Relaxed structures: BaNiO3

The amount of Br in BaNiO3 was varied, by putting it in place of one O atom in cells of 60, 30 and 20 atoms. In each cell the atoms and the lattice relaxed.

Br substituting for O in BaNiO3 (P63/mmc), 2.78% Br, spin-polarized, relaxed in HSE06:
{"group": "Amm2", "cell": {"a": 9.636, "b": 17.143, "c": 9.825}, "sites": [["Ba", "2a", 0, 0, 0.9918], ["Ba", "2b", 0.5, 0, 0.0027], ["Ba", "4c", 0.2091, 0, 0.3292], ["Ba", "4d", 0, 0.1691, 0.5056], ["Ba", "4e", 0.5, 0.1787, 0.4981], ["Ba", "8f", 0.2472, 0.1643, 0.8324], ["Br", "2b", 0.5, 0, 0.4611], ["Ni", "4c", 0.1237, 0, 0.672], ["Ni", "4c", 0.3718, 0, 0.6733], ["Ni", "8f", 0.1251, 0.1673, 0.1672], ["Ni", "8f", 0.3746, 0.1666, 0.1659], ["O", "2a", 0, 0, 0.5243], ["O", "4c", 0.2406, 0, 0.8221], ["O", "4d", 0, 0.0729, 0.7425], ["O", "4d", 0, 0.0952, 0.2406], ["O", "4d", 0, 0.1669, 0.0233], ["O", "4d", 0, 0.2389, 0.24], ["O", "4e", 0.5, 0.0727, 0.7374], ["O", "4e", 0.5, 0.0969, 0.2349], ["O", "4e", 0.5, 0.1655, 0.0207], ["O", "4e", 0.5, 0.2387, 0.2366], ["O", "8f", 0.2458, 0.0721, 0.6013], ["O", "8f", 0.248, 0.2387, 0.0939], ["O", "8f", 0.2488, 0.0953, 0.0955], ["O", "8f", 0.2506, 0.1673, 0.3106]]}

Br substituting for O in BaNiO3 (P63/mmc), 2.78% Br, spin-polarized, relaxed in PBEsol:
{"group": "Amm2", "cell": {"a": 9.639, "b": 16.958, "c": 9.707}, "sites": [["Ba", "2a", 0, 0, 0.9932], ["Ba", "2b", 0.5, 0, 0.0026], ["Ba", "4c", 0.2095, 0, 0.3303], ["Ba", "4d", 0, 0.1692, 0.5052], ["Ba", "4e", 0.5, 0.1783, 0.4985], ["Ba", "8f", 0.2479, 0.1648, 0.8325], ["Br", "2b", 0.5, 0, 0.4597], ["Ni", "4c", 0.124, 0, 0.6716], ["Ni", "4c", 0.3729, 0, 0.6728], ["Ni", "8f", 0.125, 0.1674, 0.1672], ["Ni", "8f", 0.3745, 0.1666, 0.1659], ["O", "2a", 0, 0, 0.5213], ["O", "4c", 0.2422, 0, 0.8241], ["O", "4d", 0, 0.0745, 0.7437], ["O", "4d", 0, 0.0938, 0.242], ["O", "4d", 0, 0.1668, 0.0198], ["O", "4d", 0, 0.2404, 0.2418], ["O", "4e", 0.5, 0.074, 0.7404], ["O", "4e", 0.5, 0.0955, 0.2371], ["O", "4e", 0.5, 0.165, 0.0174], ["O", "4e", 0.5, 0.2404, 0.2383], ["O", "8f", 0.2466, 0.0735, 0.5986], ["O", "8f", 0.2481, 0.2405, 0.0921], ["O", "8f", 0.2487, 0.0937, 0.0938], ["O", "8f", 0.2504, 0.1672, 0.3141]]}

Br substituting for O in BaNiO3 (P63/mmc), 2.78% Br, spin-polarized, relaxed in r2SCAN:
{"group": "Amm2", "cell": {"a": 9.646, "b": 17.154, "c": 9.83}, "sites": [["Ba", "2a", 0, 0, 0.9932], ["Ba", "2b", 0.5, 0, 0.0025], ["Ba", "4c", 0.2106, 0, 0.329], ["Ba", "4d", 0, 0.1688, 0.5052], ["Ba", "4e", 0.5, 0.1781, 0.4983], ["Ba", "8f", 0.2481, 0.1648, 0.8325], ["Br", "2b", 0.5, 0, 0.4616], ["Ni", "4c", 0.1238, 0, 0.6721], ["Ni", "4c", 0.3722, 0, 0.6736], ["Ni", "8f", 0.1251, 0.1674, 0.1671], ["Ni", "8f", 0.3746, 0.1667, 0.1657], ["O", "2a", 0, 0, 0.5233], ["O", "4c", 0.2419, 0, 0.8229], ["O", "4d", 0, 0.0736, 0.7434], ["O", "4d", 0, 0.0947, 0.2409], ["O", "4d", 0, 0.167, 0.0216], ["O", "4d", 0, 0.2396, 0.2408], ["O", "4e", 0.5, 0.0733, 0.7396], ["O", "4e", 0.5, 0.0963, 0.2355], ["O", "4e", 0.5, 0.1654, 0.019], ["O", "4e", 0.5, 0.2396, 0.2373], ["O", "8f", 0.2461, 0.0728, 0.6002], ["O", "8f", 0.2481, 0.2396, 0.0931], ["O", "8f", 0.2488, 0.0946, 0.0945], ["O", "8f", 0.2505, 0.1672, 0.3121]]}

Br substituting for O in BaNiO3 (P63/mmc), 5.56% Br, spin-polarized, relaxed in HSE06:
30
Lattice="2.6414 -4.9358 -4.718 -6.0664 0 -5.1753 2.6414 4.9358 -4.718" pbc="T T T"
Ni -0.668 0.065 -12.213
O 0.62 -0.597 -11.096
O -0.618 1.527 -11.076
O -1.845 -0.631 -10.943
Ni -0.54 0.074 -9.793
Ba -3.549 -1.683 -8.854
O -2.169 -4.238 -8.806
O -3.354 3.517 -8.682
O 0.772 0.683 -8.586
Br -0.457 -2.019 -8.523
O -1.686 0.683 -8.461
Ba -0.457 3.403 -8.523
Ba 2.635 -1.683 -8.192
O 4.079 0.716 -8.218
Ni -0.374 0.074 -7.254
Ba -3.275 1.553 -6.622
O -4.9 -0.731 -6.451
O 0.931 -0.631 -6.104
O -1.534 -0.597 -5.95
O -0.296 1.527 -5.971
O 2.576 -3.531 -5.936
Ba 2.576 1.678 -5.936
O 1.344 4.205 -5.878
Ba -0.281 -3.383 -5.706
Ni -0.246 0.065 -4.834
Ni 2.639 4.916 -4.735
O 1.073 0.716 -3.653
O -0.201 -1.418 -3.646
O -1.387 0.698 -3.522
Ni -0.128 -0.02 -2.418

Br substituting for O in BaNiO3 (P63/mmc), 5.56% Br, spin-polarized, relaxed in PBEsol:
30
Lattice="2.5952 -4.8678 -4.7144 -6.0128 0 -5.1995 2.5952 4.8678 -4.7144" pbc="T T T"
Ni -0.693 0.065 -12.224
O 0.606 -0.618 -11.106
O -0.634 1.524 -11.062
O -1.88 -0.652 -10.95
Ni -0.559 0.058 -9.794
Ba -3.532 -1.642 -8.902
O -2.145 -4.158 -8.828
O -3.332 3.441 -8.7
O 0.754 0.691 -8.587
Br -0.48 -2.008 -8.533
O -1.713 0.691 -8.479
Ba -0.48 3.337 -8.533
Ba 2.573 -1.642 -8.164
O 3.983 0.726 -8.197
Ni -0.401 0.058 -7.272
Ba -3.257 1.546 -6.631
O -4.836 -0.735 -6.484
O 0.92 -0.652 -6.116
O -1.566 -0.618 -5.961
O -0.326 1.524 -6.005
O 2.527 -3.445 -5.933
Ba 2.527 1.66 -5.933
O 1.282 4.133 -5.868
Ba -0.298 -3.322 -5.721
Ni -0.267 0.065 -4.843
Ni 2.595 4.85 -4.731
O -0.222 -1.427 -3.652
O 1.07 0.726 -3.67
O -1.41 0.709 -3.524
Ni -0.137 -0.018 -2.421

Br substituting for O in BaNiO3 (P63/mmc), 5.56% Br, spin-polarized, relaxed in r2SCAN:
30
Lattice="2.6917 -4.936 -4.752 -6.01 0 -5.1163 2.6917 4.936 -4.752" pbc="T T T"
Ni -0.534 0.061 -12.218
O 0.753 -0.615 -11.083
O -0.488 1.534 -11.068
O -1.739 -0.643 -10.958
Ni -0.432 0.073 -9.794
O -2.064 -4.232 -8.764
Ba -3.45 -1.675 -8.825
O -3.258 3.503 -8.655
O 0.875 0.704 -8.572
Br -0.366 -2.016 -8.528
O -1.606 0.705 -8.485
Ba -0.366 3.391 -8.528
O 4.155 0.722 -8.29
Ba 2.719 -1.675 -8.232
Ni -0.299 0.073 -7.263
Ba -3.187 1.558 -6.592
O -4.815 -0.738 -6.377
O 1.008 -0.643 -6.099
O 2.639 -3.516 -5.97
O -1.485 -0.615 -5.974
O -0.243 1.534 -5.989
Ba 2.639 1.676 -5.97
O 1.392 4.198 -5.928
Ba -0.236 -3.378 -5.713
Ni -0.197 0.061 -4.839
Ni 2.689 4.916 -4.769
O 1.124 0.722 -3.651
O -0.165 -1.433 -3.65
O -1.359 0.704 -3.541
Ni -0.102 -0.02 -2.42

Br substituting for O in BaNiO3 (P63/mmc), 8.33% Br, spin-polarized, relaxed in HSE06:
20
Lattice="5.8052 0 0 -2.9026 5.0621 0.165 0 0.3409 9.9078" pbc="T T T"
O 1.189 0.544 1.049
O 4.598 0.544 1.049
Br 2.894 2.869 1.292
Ba -0.009 3.75 2.062
Ni -0.009 0.285 2.439
O -0.009 1.856 3.847
O -1.673 4.749 3.902
O 1.655 4.749 3.902
Ba 2.894 2.005 4.364
Ni -0.009 0.357 4.924
O 1.239 1.004 6.189
O 4.548 1.004 6.189
O 2.894 3.908 6.258
Ba -0.009 3.617 6.504
Ni 2.894 5.286 7.513
Ba 2.894 1.744 8.497
O -0.009 1.588 8.584
O -1.683 4.554 8.662
O 1.665 4.554 8.662
Ni 2.894 5.255 9.925

Br substituting for O in BaNiO3 (P63/mmc), 8.33% Br, spin-polarized, relaxed in PBEsol:
20
Lattice="5.7532 0 0 -2.8766 4.9381 0.1333 0 0.2714 9.9122" pbc="T T T"
O 1.195 0.6 1.106
O 4.541 0.6 1.106
Br 2.868 2.798 1.236
Ba -0.009 3.59 1.979
Ni -0.009 0.221 2.451
O -0.009 1.774 3.838
O -1.64 4.528 3.875
O 1.622 4.528 3.875
Ba 2.868 1.904 4.304
Ni -0.009 0.277 4.938
O 1.252 0.948 6.187
O 4.483 0.948 6.187
O 2.868 3.714 6.255
Ba -0.009 3.487 6.481
Ni 2.868 5.128 7.501
Ba 2.868 1.718 8.404
O -0.009 1.587 8.573
O -1.645 4.398 8.656
O 1.627 4.398 8.656
Ni 2.868 5.109 9.931

Br substituting for O in BaNiO3 (P63/mmc), 8.33% Br, spin-polarized, relaxed in r2SCAN:
20
Lattice="5.8289 0 0 -2.9145 5.0096 0.1317 0 0.272 9.9152" pbc="T T T"
O 1.197 0.585 1.098
O 4.614 0.585 1.098
Br 2.905 2.844 1.247
Ba -0.009 3.633 1.945
Ni -0.009 0.234 2.462
O -0.009 1.8 3.853
O -1.671 4.612 3.886
O 1.653 4.612 3.886
Ba 2.905 1.922 4.306
Ni -0.009 0.29 4.942
O 1.252 0.956 6.197
O 4.559 0.956 6.197
O 2.905 3.791 6.256
Ba -0.009 3.537 6.42
Ni 2.905 5.198 7.504
Ba 2.905 1.725 8.418
O -0.009 1.579 8.596
O -1.681 4.468 8.659
O 1.663 4.468 8.659
Ni 2.905 5.178 9.926
